Relaxed structures: AlTaCSi

One point defect at a time was put into AlTaCSi: Si vacancy; Ta vacancy. The perfect cell has 28 atoms. Its lattice was held, and the atoms relaxed.

A neutral Si vacancy in AlTaCSi (R3m), 28-atom cell, relaxed in r2SCAN (VASP):
{"group": "R3", "cell": {"a": 8.038, "c": 19.733}, "sites": [["Al", "3a", 0, 0, 0.8815], ["Al", "9b", 0.0465, 0.2371, 0.5494], ["Al", "9b", 0.1391, 0.7123, 0.8842], ["C", "3a", 0, 0, 0.6016], ["C", "9b", 0.0454, 0.2356, 0.2686], ["C", "9b", 0.1436, 0.7151, 0.6007], ["Si", "9b", 0.029, 0.2503, 0.7734], ["Si", "9b", 0.1329, 0.7249, 0.1079], ["Ta", "3a", 0, 0, 0.3402], ["Ta", "9b", 0.0485, 0.2381, 0.0018], ["Ta", "9b", 0.1399, 0.7096, 0.3372]]}

A neutral Si vacancy in AlTaCSi (R3m), 28-atom cell, relaxed in PBEsol (Quantum ESPRESSO):
{"group": "R3", "cell": {"a": 8.004, "c": 19.694}, "sites": [["Al", "3a", 0, 0, 0.7381], ["Al", "9b", 0.0472, 0.237, 0.4061], ["Al", "9b", 0.1408, 0.7129, 0.7403], ["C", "3a", 0, 0, 0.4598], ["C", "9b", 0.0458, 0.2363, 0.1265], ["C", "9b", 0.143, 0.7146, 0.4587], ["Si", "9b", 0.0414, 0.2496, 0.6307], ["Si", "9b", 0.1382, 0.7257, 0.9648], ["Ta", "3a", 0, 0, 0.197], ["Ta", "9b", 0.0483, 0.2389, 0.8589], ["Ta", "9b", 0.14, 0.7107, 0.1942]]}

A neutral Ta vacancy in AlTaCSi (R3m), 28-atom cell, relaxed in r2SCAN (VASP):
{"group": "R3", "cell": {"a": 8.038, "c": 19.733}, "sites": [["Al", "3a", 0, 0, 0.3096], ["Al", "9b", 0.0587, 0.242, 0.9756], ["Al", "9b", 0.1525, 0.7104, 0.3187], ["C", "3a", 0, 0, 0.0266], ["C", "9b", 0.0483, 0.2478, 0.6977], ["C", "9b", 0.1408, 0.708, 0.0302], ["Si", "3a", 0, 0, 0.5368], ["Si", "9b", 0.019, 0.2337, 0.2008], ["Si", "9b", 0.0843, 0.7346, 0.538], ["Ta", "9b", 0.0419, 0.2417, 0.4294], ["Ta", "9b", 0.1478, 0.7178, 0.7634]]}

A neutral Ta vacancy in AlTaCSi (R3m), 28-atom cell, relaxed in PBEsol (Quantum ESPRESSO):
{"group": "R3", "cell": {"a": 8.004, "c": 19.694}, "sites": [["Al", "3a", 0, 0, 0.5948], ["Al", "9b", 0.0568, 0.2397, 0.2612], ["Al", "9b", 0.1523, 0.7118, 0.603], ["C", "3a", 0, 0, 0.3148], ["C", "9b", 0.0491, 0.2469, 0.9841], ["C", "9b", 0.1412, 0.7094, 0.3162], ["Si", "3a", 0, 0, 0.8218], ["Si", "9b", 0.0242, 0.2355, 0.4865], ["Si", "9b", 0.0976, 0.7331, 0.8239], ["Ta", "9b", 0.0438, 0.2417, 0.7149], ["Ta", "9b", 0.1461, 0.7178, 0.0494]]}
